Relaxed structures: Sr2HfRuO6

In Sr2HfRuO6, every Sr atom was replaced by Ca, Sn or Pb. Each began in the structure of Sr2HfRuO6, and the atoms and the lattice relaxed within its symmetry.

Ca2HfRuO6 (I4/m), held on the lattice of Sr2HfRuO6, spin-polarized, relaxed in PBEsol (VASP):
{"group": "I4/m", "cell": {"a": 5.616, "c": 8.038}, "sites": [["Ca", "4d", 0, 0.5, 0.25], ["Hf", "2a", 0, 0, 0], ["O", "4e", 0, 0, 0.2539], ["O", "8h", 0.1839, 0.3064, 0.5], ["Ru", "2b", 0, 0, 0.5]]}
